Relaxed structures: SrYGa4

In SrYGa4, one Sr atom in 5 was replaced by Sc, Ba or La. All runs used one cell of 30 atoms, in which the atoms and the lattice relaxed.

SrYGa4 (I-4m2), relaxed in PBEsol:
{"group": "I-4m2", "cell": {"a": 4.214, "c": 14.968}, "sites": [["Ga", "4e", 0, 0, 0.4143], ["Ga", "4f", 0, 0.5, 0.1695], ["Sr", "2a", 0, 0, 0], ["Y", "2d", 0, 0.5, 0.75]]}

SrYGa4 (I-4m2), relaxed in HSE06:
{"group": "I-4m2", "cell": {"a": 4.278, "c": 15.11}, "sites": [["Ga", "4e", 0, 0, 0.414], ["Ga", "4f", 0, 0.5, 0.1694], ["Sr", "2a", 0, 0, 0], ["Y", "2d", 0, 0.5, 0.75]]}

Sc substituting for Sr in SrYGa4 (I-4m2), 1 in 5, relaxed in r2SCAN:
{"group": "I-4", "cell": {"a": 9.418, "c": 14.949}, "sites": [["Ga", "4e", 0, 0, 0.4148], ["Ga", "4f", 0, 0.5, 0.6687], ["Ga", "8g", 0.0817, 0.7171, 0.9156], ["Ga", "8g", 0.1029, 0.1993, 0.3322], ["Ga", "8g", 0.1038, 0.2098, 0.17], ["Ga", "8g", 0.1075, 0.7294, 0.0838], ["Sc", "2a", 0, 0, 0], ["Sr", "8g", 0.0927, 0.6968, 0.4977], ["Y", "2c", 0, 0.5, 0.25], ["Y", "8g", 0.102, 0.1999, 0.7484]]}

Sc substituting for Sr in SrYGa4 (I-4m2), 1 in 5, relaxed in PBEsol:
{"group": "I-4", "cell": {"a": 9.299, "c": 14.926}, "sites": [["Ga", "4e", 0, 0, 0.4154], ["Ga", "4f", 0, 0.5, 0.6686], ["Ga", "8g", 0.078, 0.7197, 0.9155], ["Ga", "8g", 0.1047, 0.1988, 0.3325], ["Ga", "8g", 0.1048, 0.213, 0.1705], ["Ga", "8g", 0.1101, 0.7358, 0.0835], ["Sc", "2a", 0, 0, 0], ["Sr", "8g", 0.0907, 0.696, 0.4967], ["Y", "2c", 0, 0.5, 0.25], ["Y", "8g", 0.1019, 0.1993, 0.7477]]}

Sc substituting for Sr in SrYGa4 (I-4m2), 1 in 5, relaxed in HSE06:
{"group": "I-4", "cell": {"a": 9.435, "c": 15.067}, "sites": [["Ga", "4e", 0, 0, 0.4151], ["Ga", "4f", 0, 0.5, 0.6686], ["Ga", "8g", 0.0786, 0.7195, 0.9154], ["Ga", "8g", 0.1043, 0.1985, 0.3327], ["Ga", "8g", 0.1046, 0.2125, 0.1705], ["Ga", "8g", 0.1097, 0.7351, 0.0837], ["Sc", "2a", 0, 0, 0], ["Sr", "8g", 0.0911, 0.6962, 0.497], ["Y", "2c", 0, 0.5, 0.25], ["Y", "8g", 0.1025, 0.1996, 0.7477]]}

Ba substituting for Sr in SrYGa4 (I-4m2), 1 in 5, relaxed in r2SCAN:
{"group": "I-4", "cell": {"a": 9.575, "c": 15.091}, "sites": [["Ba", "2a", 0, 0, 0], ["Ga", "4e", 0, 0, 0.4134], ["Ga", "4f", 0, 0.5, 0.6697], ["Ga", "8g", 0.0955, 0.6891, 0.0864], ["Ga", "8g", 0.0991, 0.198, 0.1703], ["Ga", "8g", 0.1023, 0.2001, 0.3306], ["Ga", "8g", 0.1058, 0.6951, 0.9126], ["Sr", "8g", 0.1021, 0.7021, 0.5009], ["Y", "2c", 0, 0.5, 0.25], ["Y", "8g", 0.0984, 0.199, 0.7496]]}

Ba substituting for Sr in SrYGa4 (I-4m2), 1 in 5, relaxed in PBEsol:
{"group": "I-4", "cell": {"a": 9.453, "c": 15.049}, "sites": [["Ba", "2a", 0, 0, 0], ["Ga", "4e", 0, 0, 0.4135], ["Ga", "4f", 0, 0.5, 0.6698], ["Ga", "8g", 0.0937, 0.6861, 0.0857], ["Ga", "8g", 0.0979, 0.196, 0.1701], ["Ga", "8g", 0.103, 0.2001, 0.3303], ["Ga", "8g", 0.1066, 0.6948, 0.9131], ["Sr", "8g", 0.1028, 0.7028, 0.5015], ["Y", "2c", 0, 0.5, 0.25], ["Y", "8g", 0.0985, 0.1995, 0.7495]]}

Ba substituting for Sr in SrYGa4 (I-4m2), 1 in 5, relaxed in HSE06:
{"group": "I-4", "cell": {"a": 9.6, "c": 15.188}, "sites": [["Ba", "2a", 0, 0, 0], ["Ga", "4e", 0, 0, 0.4133], ["Ga", "4f", 0, 0.5, 0.6696], ["Ga", "8g", 0.0942, 0.6871, 0.086], ["Ga", "8g", 0.0982, 0.1964, 0.1701], ["Ga", "8g", 0.1031, 0.2, 0.3305], ["Ga", "8g", 0.1063, 0.6949, 0.9128], ["Sr", "8g", 0.1025, 0.7027, 0.5011], ["Y", "2c", 0, 0.5, 0.25], ["Y", "8g", 0.0984, 0.1992, 0.7496]]}

La substituting for Sr in SrYGa4 (I-4m2), 1 in 5, relaxed in r2SCAN:
{"group": "I-4", "cell": {"a": 9.537, "c": 14.959}, "sites": [["Ga", "4e", 0, 0, 0.4137], ["Ga", "4f", 0, 0.5, 0.6694], ["Ga", "8g", 0.0946, 0.7032, 0.9141], ["Ga", "8g", 0.0994, 0.1998, 0.3307], ["Ga", "8g", 0.1001, 0.2009, 0.1692], ["Ga", "8g", 0.1022, 0.7058, 0.0857], ["La", "2a", 0, 0, 0], ["Sr", "8g", 0.0989, 0.7002, 0.4996], ["Y", "2c", 0, 0.5, 0.25], ["Y", "8g", 0.0999, 0.1993, 0.7511]]}

La substituting for Sr in SrYGa4 (I-4m2), 1 in 5, relaxed in PBEsol:
{"group": "I-4", "cell": {"a": 9.42, "c": 14.913}, "sites": [["Ga", "4e", 0, 0, 0.4142], ["Ga", "4f", 0, 0.5, 0.6694], ["Ga", "8g", 0.0927, 0.7042, 0.9145], ["Ga", "8g", 0.0985, 0.2005, 0.3307], ["Ga", "8g", 0.1007, 0.2017, 0.1692], ["Ga", "8g", 0.1034, 0.7085, 0.0854], ["La", "2a", 0, 0, 0], ["Sr", "8g", 0.0983, 0.7, 0.4993], ["Y", "2c", 0, 0.5, 0.25], ["Y", "8g", 0.0997, 0.1991, 0.7511]]}

La substituting for Sr in SrYGa4 (I-4m2), 1 in 5, relaxed in HSE06:
{"group": "I-4", "cell": {"a": 9.561, "c": 15.049}, "sites": [["Ga", "4e", 0, 0, 0.4139], ["Ga", "4f", 0, 0.5, 0.6693], ["Ga", "8g", 0.093, 0.7042, 0.9143], ["Ga", "8g", 0.0992, 0.1997, 0.3308], ["Ga", "8g", 0.1009, 0.2024, 0.1691], ["Ga", "8g", 0.1031, 0.7079, 0.0856], ["La", "2a", 0, 0, 0], ["Sr", "8g", 0.0987, 0.7, 0.4994], ["Y", "2c", 0, 0.5, 0.25], ["Y", "8g", 0.0999, 0.199, 0.7513]]}
